Relaxed structures: SrIrCd4

Biaxial strain was applied to SrIrCd4 in the (001) plane. Positive strain is tensile. Indices refer to the conventional cell of the ordered crystal (Pmma). The atoms and the rest of the lattice relaxed, so that the only stress is the imposed one.

SrIrCd4 (Pmma), -1.5% biaxial strain in the (001) plane, relaxed in PBEsol (Quantum ESPRESSO):
{"group": "Pmma", "cell": {"a": 8.405, "b": 4.256, "c": 7.607}, "sites": [["Cd", "2a", 0, 0, 0], ["Cd", "2f", 0.25, 0.5, 0.0431], ["Cd", "4j", 0.0593, 0.5, 0.6905], ["Ir", "2e", 0.25, 0, 0.7901], ["Sr", "2e", 0.25, 0, 0.4003]]}

SrIrCd4 (Pmma), +1.5% biaxial strain in the (001) plane, relaxed in PBEsol (Quantum ESPRESSO):
{"group": "Pmma", "cell": {"a": 8.661, "b": 4.386, "c": 7.37}, "sites": [["Cd", "2a", 0, 0, 0], ["Cd", "2f", 0.25, 0.5, 0.0407], ["Cd", "4j", 0.0651, 0.5, 0.6896], ["Ir", "2e", 0.25, 0, 0.7942], ["Sr", "2e", 0.25, 0, 0.3961]]}

SrIrCd4 (Pmma), +3% biaxial strain in the (001) plane, relaxed in PBEsol (Quantum ESPRESSO):
{"group": "Pmma", "cell": {"a": 8.789, "b": 4.451, "c": 7.26}, "sites": [["Cd", "2a", 0, 0, 0], ["Cd", "2f", 0.25, 0.5, 0.0407], ["Cd", "4j", 0.0678, 0.5, 0.6894], ["Ir", "2e", 0.25, 0, 0.7975], ["Sr", "2e", 0.25, 0, 0.3946]]}

SrIrCd4 (Pmma), +3% biaxial strain in the (001) plane, other dimensions held, relaxed in PBEsol (Quantum ESPRESSO):
{"group": "Pmma", "cell": {"a": 8.789, "b": 4.451, "c": 7.482}, "sites": [["Cd", "2a", 0, 0, 0], ["Cd", "2f", 0.25, 0.5, 0.0388], ["Cd", "4j", 0.0694, 0.5, 0.6901], ["Ir", "2e", 0.25, 0, 0.7986], ["Sr", "2e", 0.25, 0, 0.3985]]}
